Computed properties of Hf2Zn2Ga (Cmmm)

The starting structure is a calculated one from the Alexandria database (agm002359938).

How was it computed?
r2SCAN: meta-GGA DFT (our DFT code), gave the structure
HSE06: hybrid DFT (our DFT code), at the r2SCAN geometry
PBEsol: plane-wave DFT (our DFT code), relaxed for itself
HSE12+SOC: hybrid DFT (our DFT code), at the r2SCAN geometry

Computing times, on virtual CPUs of a shared AMD EPYC server
Method | k-points | One run
r2SCAN (our DFT code) | 9×9×12 | 72 s on 1 CPU
r2SCAN (VASP) | 9×9×12 | not given
PBEsol (our DFT code) | 9×9×12 | 56 s on 1 CPU
mTASK (VASP) | 9×9×12 | not given
r2SCAN+SOC (our DFT code) | 9×9×12 | 87 s on 2 CPUs
HSE06 (our DFT code) | 9×9×11 | 58 s on 8 CPUs
HSE12+SOC (our DFT code) | 9×9×11 | 3.1 min on 16 CPUs
One run is the wall time to compute the 5-atom cell from scratch, at fixed geometry with those k-points, plus any analysis of its bands, orbitals and charges, which differs between methods.

HSE06 tends to make a metal's bands too wide and its moments too large, so a GGA is often nearer to measurement. HSE12+SOC tends to make a metal's bands too wide and its moments too large, so a GGA is often nearer to measurement. HSE12 is a refit of the screened hybrid HSE06, with more exact exchange. The density of states is a broadened average over interpolated bands, and can be 20% or more from the value at the Fermi level itself.

Where are the atoms?
The crystal is orthorhombic, Cmmm (No. 65), with a = 4.199 Å, b = 13.108 Å, c = 3.094 Å. Its sites are Zn 4j (0, 0.3000, 1/2); Ga 2c (0, 1/2, 1/2); Hf 4i (0, 0.1165, 0).

What does the calculation predict?
Formation energy (eV/atom): r2SCAN gives −0.341, PBEsol gives −0.332
Volume per atom (Å³): r2SCAN gives 17.03, PBEsol gives 16.70
Bulk modulus (GPa): PBEsol gives 125
Density of states at E_F (states/eV per atom): r2SCAN gives 0.41, HSE06 gives 0.32, PBEsol gives 0.45, HSE12+SOC gives 0.29
Shear modulus (GPa): PBEsol gives 72
Debye temperature from elasticity (K): PBEsol gives 329
Highest phonon at Γ (cm⁻¹): PBEsol gives 261

It has no band gap in r2SCAN, and the states at the Fermi level are mainly Hf d. It has none in HSE06 or HSE12+SOC either.

What is known of its stability?
At 0 K, PBEsol finds no imaginary vibration at the zone centre, though the machine-learned potential PET-MAD-S 1.6 finds a vibration that is very soft or unstable.